Relaxed structures: Ca2Ir4ZnGe3

In Ca2Ir4ZnGe3, every Ge atom was replaced by Si, Ga, Sn or Pb. Each began in the structure of Ca2Ir4ZnGe3, and the atoms and the lattice relaxed within its symmetry.

Ca2Ir4ZnGe3 (P-4m2), relaxed in PBEsol (our DFT code):
{"group": "P-4m2", "cell": {"a": 4.143, "c": 10.257}, "sites": [["Ca", "2g", 0, 0.5, 0.2504], ["Ge", "1d", 0, 0, 0.5], ["Ge", "2g", 0, 0.5, 0.8705], ["Ir", "1a", 0, 0, 0], ["Ir", "1b", 0.5, 0.5, 0], ["Ir", "2g", 0, 0.5, 0.6346], ["Zn", "1c", 0.5, 0.5, 0.5]]}

Ca2Ir4ZnGe3 (P-4m2), relaxed in TM (VASP):
{"group": "P-4m2", "cell": {"a": 4.134, "c": 10.302}, "sites": [["Ca", "2g", 0, 0.5, 0.2503], ["Ge", "1d", 0, 0, 0.5], ["Ge", "2g", 0, 0.5, 0.8701], ["Ir", "1a", 0, 0, 0], ["Ir", "1b", 0.5, 0.5, 0], ["Ir", "2g", 0, 0.5, 0.6352], ["Zn", "1c", 0.5, 0.5, 0.5]]}

Ca2Ir4ZnGe3 (P-4m2), relaxed in HSE06 (our DFT code):
{"group": "P-4m2", "cell": {"a": 4.172, "c": 10.238}, "sites": [["Ca", "2g", 0, 0.5, 0.25], ["Ge", "1d", 0, 0, 0.5], ["Ge", "2g", 0, 0.5, 0.8724], ["Ir", "1a", 0, 0, 0], ["Ir", "1b", 0.5, 0.5, 0], ["Ir", "2g", 0, 0.5, 0.6353], ["Zn", "1c", 0.5, 0.5, 0.5]]}

Ca2Ir4ZnSi3 (P-4m2), relaxed in PBEsol (our DFT code):
{"group": "P-4m2", "cell": {"a": 4.099, "c": 9.924}, "sites": [["Ca", "2g", 0, 0.5, 0.2515], ["Ir", "1a", 0, 0, 0], ["Ir", "1b", 0.5, 0.5, 0], ["Ir", "2g", 0, 0.5, 0.6364], ["Si", "1d", 0, 0, 0.5], ["Si", "2g", 0, 0.5, 0.8743], ["Zn", "1c", 0.5, 0.5, 0.5]]}

Ca2Ir4ZnSi3 (P-4m2), relaxed in TM (VASP):
{"group": "P-4m2", "cell": {"a": 4.098, "c": 9.945}, "sites": [["Ca", "2g", 0, 0.5, 0.2509], ["Ir", "1a", 0, 0, 0], ["Ir", "1b", 0.5, 0.5, 0], ["Ir", "2g", 0, 0.5, 0.6369], ["Si", "1d", 0, 0, 0.5], ["Si", "2g", 0, 0.5, 0.8744], ["Zn", "1c", 0.5, 0.5, 0.5]]}

Ca2Ir4ZnSi3 (P-4m2), relaxed in HSE06 (our DFT code):
{"group": "P-4m2", "cell": {"a": 4.12, "c": 9.914}, "sites": [["Ca", "2g", 0, 0.5, 0.2512], ["Ir", "1a", 0, 0, 0], ["Ir", "1b", 0.5, 0.5, 0], ["Ir", "2g", 0, 0.5, 0.6374], ["Si", "1d", 0, 0, 0.5], ["Si", "2g", 0, 0.5, 0.8761], ["Zn", "1c", 0.5, 0.5, 0.5]]}

Ca2Ir4ZnGa3 (P-4m2), relaxed in HSE06 (our DFT code):
{"group": "P-4m2", "cell": {"a": 4.203, "c": 10.269}, "sites": [["Ca", "2g", 0, 0.5, 0.242], ["Ga", "1d", 0, 0, 0.5], ["Ga", "2g", 0, 0.5, 0.8721], ["Ir", "1a", 0, 0, 0], ["Ir", "1b", 0.5, 0.5, 0], ["Ir", "2g", 0, 0.5, 0.6327], ["Zn", "1c", 0.5, 0.5, 0.5]]}

Ca2Ir4ZnSn3 (P-4m2), relaxed in PBEsol (our DFT code):
{"group": "P-4m2", "cell": {"a": 4.261, "c": 11.134}, "sites": [["Ca", "2g", 0, 0.5, 0.2555], ["Ir", "1a", 0, 0, 0], ["Ir", "1b", 0.5, 0.5, 0], ["Ir", "2g", 0, 0.5, 0.6339], ["Sn", "1d", 0, 0, 0.5], ["Sn", "2g", 0, 0.5, 0.8656], ["Zn", "1c", 0.5, 0.5, 0.5]]}

Ca2Ir4ZnSn3 (P-4m2), relaxed in HSE06 (our DFT code):
{"group": "P-4m2", "cell": {"a": 4.328, "c": 10.965}, "sites": [["Ca", "2g", 0, 0.5, 0.2512], ["Ir", "1a", 0, 0, 0], ["Ir", "1b", 0.5, 0.5, 0], ["Ir", "2g", 0, 0.5, 0.6328], ["Sn", "1d", 0, 0, 0.5], ["Sn", "2g", 0, 0.5, 0.8681], ["Zn", "1c", 0.5, 0.5, 0.5]]}

Ca2Ir4ZnPb3 (P-4m2), unstable to distortion according to a learned potential, relaxed in PBEsol (our DFT code):
{"group": "P-4m2", "cell": {"a": 4.188, "c": 12.003}, "sites": [["Ca", "2g", 0, 0.5, 0.2698], ["Ir", "1a", 0, 0, 0], ["Ir", "1b", 0.5, 0.5, 0], ["Ir", "2g", 0, 0.5, 0.638], ["Pb", "1d", 0, 0, 0.5], ["Pb", "2g", 0, 0.5, 0.8605], ["Zn", "1c", 0.5, 0.5, 0.5]]}

Ca2Ir4ZnPb3 (P-4m2), unstable to distortion according to a learned potential, relaxed in TM (VASP):
{"group": "P-4m2", "cell": {"a": 4.177, "c": 12.086}, "sites": [["Ca", "2g", 0, 0.5, 0.2687], ["Ir", "1a", 0, 0, 0], ["Ir", "1b", 0.5, 0.5, 0], ["Ir", "2g", 0, 0.5, 0.6385], ["Pb", "1d", 0, 0, 0.5], ["Pb", "2g", 0, 0.5, 0.8601], ["Zn", "1c", 0.5, 0.5, 0.5]]}

Ca2Ir4ZnPb3 (P-4m2), unstable to distortion according to a learned potential, relaxed in HSE06 (our DFT code):
{"group": "P-4m2", "cell": {"a": 4.298, "c": 11.634}, "sites": [["Ca", "2g", 0, 0.5, 0.2583], ["Ir", "1a", 0, 0, 0], ["Ir", "1b", 0.5, 0.5, 0], ["Ir", "2g", 0, 0.5, 0.6361], ["Pb", "1d", 0, 0, 0.5], ["Pb", "2g", 0, 0.5, 0.8645], ["Zn", "1c", 0.5, 0.5, 0.5]]}

Ca2Ir4ZnSi3 (P-4m2), held on the lattice of Ca2Ir4ZnGe3, relaxed in r2SCAN (our DFT code):
{"group": "P-4m2", "cell": {"a": 4.174, "c": 10.235}, "sites": [["Ca", "2g", 0, 0.5, 0.2513], ["Ir", "1a", 0, 0, 0], ["Ir", "1b", 0.5, 0.5, 0], ["Ir", "2g", 0, 0.5, 0.6369], ["Si", "1d", 0, 0, 0.5], ["Si", "2g", 0, 0.5, 0.8767], ["Zn", "1c", 0.5, 0.5, 0.5]]}

Ca2Ir4ZnSi3 (P-4m2), held on the lattice of Ca2Ir4ZnGe3, relaxed in PBEsol (our DFT code):
{"group": "P-4m2", "cell": {"a": 4.144, "c": 10.256}, "sites": [["Ca", "2g", 0, 0.5, 0.251], ["Ir", "1a", 0, 0, 0], ["Ir", "1b", 0.5, 0.5, 0], ["Ir", "2g", 0, 0.5, 0.6376], ["Si", "1d", 0, 0, 0.5], ["Si", "2g", 0, 0.5, 0.8759], ["Zn", "1c", 0.5, 0.5, 0.5]]}

Ca2Ir4ZnSi3 (P-4m2), held on the lattice of Ca2Ir4ZnGe3, relaxed in TM (VASP):
{"group": "P-4m2", "cell": {"a": 4.129, "c": 10.319}, "sites": [["Ca", "2g", 0, 0.5, 0.2502], ["Ir", "1a", 0, 0, 0], ["Ir", "1b", 0.5, 0.5, 0], ["Ir", "2g", 0, 0.5, 0.6385], ["Si", "1d", 0, 0, 0.5], ["Si", "2g", 0, 0.5, 0.8758], ["Zn", "1c", 0.5, 0.5, 0.5]]}

Ca2Ir4ZnSi3 (P-4m2), held on the lattice of Ca2Ir4ZnGe3, relaxed in HSE06 (our DFT code):
{"group": "P-4m2", "cell": {"a": 4.173, "c": 10.234}, "sites": [["Ca", "2g", 0, 0.5, 0.2508], ["Ir", "1a", 0, 0, 0], ["Ir", "1b", 0.5, 0.5, 0], ["Ir", "2g", 0, 0.5, 0.6384], ["Si", "1d", 0, 0, 0.5], ["Si", "2g", 0, 0.5, 0.8778], ["Zn", "1c", 0.5, 0.5, 0.5]]}
